Relaxed structures: Ti4Ir3

The outermost plane of Ti on both faces of a (10-10) film of Ti4Ir3 was replaced by Zr, Nb or Hf. The film has 28 atoms in its cell. They relaxed, at the in-plane lattice that an earlier step gave it.

A (10-10) film of Ti4Ir3, about 13 Å thick, relaxed in PBEsol:
28
Lattice="7.4524 0 0 0 4.4187 0 0 0 25.6797" pbc="T T F"
Ti 5.496 3.314 6.707
Ir 4.363 1.105 7.211
Ti 1.04 3.314 7.826
Ti 6.674 1.105 8.058
Ir 2.066 1.105 8.669
Ti 3.706 3.314 8.692
Ir 6.455 3.314 9.373
Ir 4.725 1.105 9.889
Ir 1.55 3.314 10.429
Ti 7.437 1.105 10.728
Ti 2.7 1.105 11.262
Ti 4.523 3.314 11.306
Ir 6.832 3.314 12.18
Ti 5.522 1.105 12.771
Ti 1.931 3.314 12.909
Ir 0.62 1.105 13.5
Ti 2.93 1.105 14.374
Ti 4.753 3.314 14.418
Ti 0.015 3.314 14.952
Ir 5.902 1.105 15.251
Ir 2.727 3.314 15.791
Ir 0.998 1.105 16.307
Ti 3.746 1.105 16.988
Ir 5.387 3.314 17.01
Ti 0.778 3.314 17.622
Ti 6.412 1.105 17.854
Ir 3.09 3.314 18.468
Ti 1.956 1.105 18.973

A (10-10) film of Ti4Ir3, about 13 Å thick, relaxed in r2SCAN:
28
Lattice="7.4524 0 0 0 4.4187 0 0 0 25.6797" pbc="T T F"
Ti 5.486 3.314 6.6
Ir 4.353 1.105 7.127
Ti 1.042 3.314 7.762
Ti 6.661 1.105 7.992
Ir 2.064 1.105 8.607
Ti 3.709 3.314 8.644
Ir 6.464 3.314 9.317
Ir 4.719 1.105 9.847
Ir 1.557 3.314 10.406
Ti 7.426 1.105 10.701
Ti 2.696 1.105 11.227
Ti 4.531 3.314 11.275
Ir 6.826 3.314 12.164
Ti 5.525 1.105 12.781
Ti 1.927 3.314 12.899
Ir 0.626 1.105 13.515
Ti 2.921 1.105 14.405
Ti 4.756 3.314 14.453
Ti 0.026 3.314 14.979
Ir 5.895 1.105 15.274
Ir 2.733 3.314 15.833
Ir 0.988 1.105 16.362
Ti 3.743 1.105 17.035
Ir 5.388 3.314 17.073
Ti 0.792 3.314 17.687
Ti 6.41 1.105 17.918
Ir 3.099 3.314 18.552
Ti 1.966 1.105 19.08

A (10-10) film of Ti4Ir3, about 13 Å thick, with Zr for the outermost Ti, relaxed in PBEsol:
28
Lattice="7.4524 0 0 0 4.4187 0 0 0 25.2639" pbc="T T F"
Zr 5.533 3.314 6.241
Ir 4.325 1.105 6.962
Ti 1.009 3.314 7.627
Ti 6.638 1.105 7.854
Ir 2.069 1.105 8.472
Ti 3.716 3.314 8.469
Ir 6.457 3.314 9.185
Ir 4.714 1.105 9.677
Ir 1.553 3.314 10.231
Ti 7.428 1.105 10.508
Ti 2.686 1.105 11.051
Ti 4.51 3.314 11.103
Ir 6.827 3.314 11.971
Ti 5.526 1.105 12.556
Ti 1.926 3.314 12.708
Ir 0.625 1.105 13.293
Ti 2.943 1.105 14.161
Ti 4.767 3.314 14.213
Ti 0.025 3.314 14.756
Ir 5.9 1.105 15.033
Ir 2.738 3.314 15.587
Ir 0.995 1.105 16.079
Ti 3.737 1.105 16.795
Ir 5.383 3.314 16.792
Ti 0.815 3.314 17.41
Ti 6.444 1.105 17.636
Ir 3.127 3.314 18.301
Zr 1.919 1.105 19.022

A (10-10) film of Ti4Ir3, about 13 Å thick, with Zr for the outermost Ti, relaxed in r2SCAN:
28
Lattice="7.4524 0 0 0 4.4187 0 0 0 25.2639" pbc="T T F"
Zr 5.51 3.314 6.098
Ir 4.313 1.105 6.869
Ti 1 3.314 7.569
Ti 6.607 1.105 7.785
Ir 2.069 1.105 8.411
Ti 3.719 3.314 8.414
Ir 6.463 3.314 9.138
Ir 4.708 1.105 9.639
Ir 1.558 3.314 10.208
Ti 7.41 1.105 10.477
Ti 2.677 1.105 11.012
Ti 4.515 3.314 11.072
Ir 6.819 3.314 11.957
Ti 5.527 1.105 12.565
Ti 1.925 3.314 12.699
Ir 0.633 1.105 13.307
Ti 2.938 1.105 14.192
Ti 4.776 3.314 14.252
Ti 0.042 3.314 14.787
Ir 5.895 1.105 15.056
Ir 2.745 3.314 15.625
Ir 0.989 1.105 16.126
Ti 3.733 1.105 16.85
Ir 5.383 3.314 16.853
Ti 0.845 3.314 17.479
Ti 6.453 1.105 17.695
Ir 3.14 3.314 18.395
Zr 1.943 1.105 19.166

A (10-10) film of Ti4Ir3, about 13 Å thick, with Nb for the outermost Ti, relaxed in PBEsol:
28
Lattice="7.4524 0 0 0 4.4187 0 0 0 25.2639" pbc="T T F"
Nb 5.571 3.314 6.487
Ir 4.367 1.105 6.978
Ti 1.034 3.314 7.596
Ti 6.696 1.105 7.844
Ir 2.073 1.105 8.448
Ti 3.726 3.314 8.467
Ir 6.448 3.314 9.184
Ir 4.73 1.105 9.675
Ir 1.546 3.314 10.209
Ti 7.423 1.105 10.521
Ti 2.689 1.105 11.036
Ti 4.52 3.314 11.101
Ir 6.828 3.314 11.974
Ti 5.518 1.105 12.575
Ti 1.934 3.314 12.688
Ir 0.624 1.105 13.29
Ti 2.933 1.105 14.163
Ti 4.763 3.314 14.228
Ti 0.029 3.314 14.743
Ir 5.906 1.105 15.055
Ir 2.723 3.314 15.589
Ir 1.004 1.105 16.08
Ti 3.726 1.105 16.797
Ir 5.379 3.314 16.816
Ti 0.756 3.314 17.419
Ti 6.418 1.105 17.668
Ir 3.085 3.314 18.286
Nb 1.881 1.105 18.777

A (10-10) film of Ti4Ir3, about 13 Å thick, with Nb for the outermost Ti, relaxed in r2SCAN:
28
Lattice="7.4524 0 0 0 4.4187 0 0 0 25.2639" pbc="T T F"
Nb 5.574 3.314 6.368
Ir 4.362 1.105 6.887
Ti 1.018 3.314 7.54
Ti 6.674 1.105 7.773
Ir 2.072 1.105 8.384
Ti 3.733 3.314 8.412
Ir 6.456 3.314 9.137
Ir 4.718 1.105 9.632
Ir 1.554 3.314 10.188
Ti 7.407 1.105 10.489
Ti 2.681 1.105 10.999
Ti 4.525 3.314 11.067
Ir 6.821 3.314 11.959
Ti 5.522 1.105 12.583
Ti 1.93 3.314 12.681
Ir 0.631 1.105 13.305
Ti 2.928 1.105 14.197
Ti 4.771 3.314 14.265
Ti 0.045 3.314 14.775
Ir 5.898 1.105 15.076
Ir 2.734 3.314 15.632
Ir 0.997 1.105 16.127
Ti 3.719 1.105 16.851
Ir 5.381 3.314 16.88
Ti 0.779 3.314 17.491
Ti 6.434 1.105 17.724
Ir 3.09 3.314 18.377
Nb 1.878 1.105 18.895

A (10-10) film of Ti4Ir3, about 13 Å thick, with Hf for the outermost Ti, relaxed in PBEsol:
28
Lattice="7.4524 0 0 0 4.4187 0 0 0 25.2639" pbc="T T F"
Hf 5.538 3.314 6.287
Ir 4.337 1.105 6.964
Ti 1.009 3.314 7.625
Ti 6.652 1.105 7.857
Ir 2.067 1.105 8.466
Ti 3.698 3.314 8.477
Ir 6.455 3.314 9.178
Ir 4.715 1.105 9.675
Ir 1.551 3.314 10.229
Ti 7.431 1.105 10.513
Ti 2.692 1.105 11.05
Ti 4.516 3.314 11.1
Ir 6.829 3.314 11.972
Ti 5.523 1.105 12.558
Ti 1.93 3.314 12.706
Ir 0.623 1.105 13.292
Ti 2.936 1.105 14.164
Ti 4.76 3.314 14.213
Ti 0.022 3.314 14.751
Ir 5.901 1.105 15.035
Ir 2.738 3.314 15.589
Ir 0.997 1.105 16.086
Ti 3.754 1.105 16.786
Ir 5.386 3.314 16.798
Ti 0.8 3.314 17.407
Ti 6.444 1.105 17.638
Ir 3.115 3.314 18.3
Hf 1.914 1.105 18.977

A (10-10) film of Ti4Ir3, about 13 Å thick, with Hf for the outermost Ti, relaxed in r2SCAN:
28
Lattice="7.4524 0 0 0 4.4187 0 0 0 25.2639" pbc="T T F"
Hf 5.515 3.314 6.158
Ir 4.325 1.105 6.872
Ti 1.002 3.314 7.563
Ti 6.626 1.105 7.787
Ir 2.065 1.105 8.405
Ti 3.703 3.314 8.424
Ir 6.462 3.314 9.129
Ir 4.709 1.105 9.636
Ir 1.557 3.314 10.206
Ti 7.415 1.105 10.482
Ti 2.685 1.105 11.013
Ti 4.521 3.314 11.069
Ir 6.821 3.314 11.957
Ti 5.527 1.105 12.568
Ti 1.926 3.314 12.696
Ir 0.631 1.105 13.306
Ti 2.931 1.105 14.194
Ti 4.768 3.314 14.251
Ti 0.037 3.314 14.782
Ir 5.895 1.105 15.058
Ir 2.744 3.314 15.628
Ir 0.99 1.105 16.135
Ti 3.749 1.105 16.84
Ir 5.388 3.314 16.858
Ti 0.827 3.314 17.477
Ti 6.45 1.105 17.701
Ir 3.128 3.314 18.392
Hf 1.937 1.105 19.106
